Relaxed structures: BeZnSeTe

A uniaxial stress strained BeZnSeTe along [001]. Positive strain is tensile. Indices refer to the conventional cell of the ordered crystal (Pmm2). On the tetragonal axes of the simpler crystal in which Se and Te aren't told apart, [001] is of the type <001>. The atoms and the rest of the lattice relaxed, so that the only stress is the imposed one.

BeZnSeTe (Pmm2), relaxed in rMS-RPBEl (VASP):
{"group": "Pmm2", "cell": {"a": 3.991, "b": 4.035, "c": 5.729}, "sites": [["Be", "1a", 0, 0, 0.4825], ["Se", "1c", 0.5, 0, 0.2722], ["Te", "1b", 0, 0.5, 0.7269], ["Zn", "1d", 0.5, 0.5, 0.0184]]}

BeZnSeTe (Pmm2), +0.5% uniaxial strain along [001], relaxed in r2SCAN (VASP):
{"group": "Pmm2", "cell": {"a": 3.972, "b": 4.003, "c": 5.713}, "sites": [["Be", "1a", 0, 0, 0.4814], ["Se", "1c", 0.5, 0, 0.2718], ["Te", "1b", 0, 0.5, 0.727], ["Zn", "1d", 0.5, 0.5, 0.0198]]}

BeZnSeTe (Pmm2), +0.5% uniaxial strain along [001], relaxed in PBEsol (Quantum ESPRESSO):
{"group": "Pmm2", "cell": {"a": 3.942, "b": 3.969, "c": 5.672}, "sites": [["Be", "1a", 0, 0, 0.481], ["Se", "1c", 0.5, 0, 0.2729], ["Te", "1b", 0, 0.5, 0.7257], ["Zn", "1d", 0.5, 0.5, 0.0204]]}

BeZnSeTe (Pmm2), +0.5% uniaxial strain along [001], relaxed in rMS-RPBEl (VASP):
{"group": "Pmm2", "cell": {"a": 3.983, "b": 4.027, "c": 5.757}, "sites": [["Be", "1a", 0, 0, 0.4826], ["Se", "1c", 0.5, 0, 0.2722], ["Te", "1b", 0, 0.5, 0.7269], ["Zn", "1d", 0.5, 0.5, 0.0183]]}

BeZnSeTe (Pmm2), +1% uniaxial strain along [001], relaxed in r2SCAN (VASP):
{"group": "Pmm2", "cell": {"a": 3.965, "b": 3.997, "c": 5.741}, "sites": [["Be", "1a", 0, 0, 0.4815], ["Se", "1c", 0.5, 0, 0.2717], ["Te", "1b", 0, 0.5, 0.727], ["Zn", "1d", 0.5, 0.5, 0.0198]]}

BeZnSeTe (Pmm2), +1% uniaxial strain along [001], relaxed in PBEsol (Quantum ESPRESSO):
{"group": "Pmm2", "cell": {"a": 3.935, "b": 3.963, "c": 5.7}, "sites": [["Be", "1a", 0, 0, 0.4811], ["Se", "1c", 0.5, 0, 0.2728], ["Te", "1b", 0, 0.5, 0.7258], ["Zn", "1d", 0.5, 0.5, 0.0203]]}

BeZnSeTe (Pmm2), +1% uniaxial strain along [001], relaxed in rMS-RPBEl (VASP):
{"group": "Pmm2", "cell": {"a": 3.975, "b": 4.02, "c": 5.786}, "sites": [["Be", "1a", 0, 0, 0.4827], ["Se", "1c", 0.5, 0, 0.2723], ["Te", "1b", 0, 0.5, 0.7269], ["Zn", "1d", 0.5, 0.5, 0.0181]]}

BeZnSeTe (Pmm2), +1.5% uniaxial strain along [001], relaxed in r2SCAN (VASP):
{"group": "Pmm2", "cell": {"a": 3.959, "b": 3.99, "c": 5.77}, "sites": [["Be", "1a", 0, 0, 0.4815], ["Se", "1c", 0.5, 0, 0.2716], ["Te", "1b", 0, 0.5, 0.7271], ["Zn", "1d", 0.5, 0.5, 0.0197]]}

BeZnSeTe (Pmm2), +1.5% uniaxial strain along [001], relaxed in PBEsol (Quantum ESPRESSO):
{"group": "Pmm2", "cell": {"a": 3.929, "b": 3.957, "c": 5.729}, "sites": [["Be", "1a", 0, 0, 0.4812], ["Se", "1c", 0.5, 0, 0.2727], ["Te", "1b", 0, 0.5, 0.7259], ["Zn", "1d", 0.5, 0.5, 0.0202]]}

BeZnSeTe (Pmm2), +1.5% uniaxial strain along [001], relaxed in rMS-RPBEl (VASP):
{"group": "Pmm2", "cell": {"a": 3.968, "b": 4.012, "c": 5.815}, "sites": [["Be", "1a", 0, 0, 0.4829], ["Se", "1c", 0.5, 0, 0.2723], ["Te", "1b", 0, 0.5, 0.727], ["Zn", "1d", 0.5, 0.5, 0.0178]]}

BeZnSeTe (Pmm2), +1.5% uniaxial strain along [001], other dimensions held, relaxed in r2SCAN (VASP):
{"group": "Pmm2", "cell": {"a": 3.979, "b": 4.009, "c": 5.77}, "sites": [["Be", "1a", 0, 0, 0.4816], ["Se", "1c", 0.5, 0, 0.2715], ["Te", "1b", 0, 0.5, 0.7272], ["Zn", "1d", 0.5, 0.5, 0.0197]]}

BeZnSeTe (Pmm2), +1.5% uniaxial strain along [001], other dimensions held, relaxed in PBEsol (Quantum ESPRESSO):
{"group": "Pmm2", "cell": {"a": 3.948, "b": 3.976, "c": 5.729}, "sites": [["Be", "1a", 0, 0, 0.4813], ["Se", "1c", 0.5, 0, 0.2726], ["Te", "1b", 0, 0.5, 0.726], ["Zn", "1d", 0.5, 0.5, 0.0201]]}

BeZnSeTe (Pmm2), +1.5% uniaxial strain along [001], other dimensions held, relaxed in rMS-RPBEl (VASP):
{"group": "Pmm2", "cell": {"a": 3.99, "b": 4.035, "c": 5.815}, "sites": [["Be", "1a", 0, 0, 0.483], ["Se", "1c", 0.5, 0, 0.2722], ["Te", "1b", 0, 0.5, 0.7272], ["Zn", "1d", 0.5, 0.5, 0.0176]]}
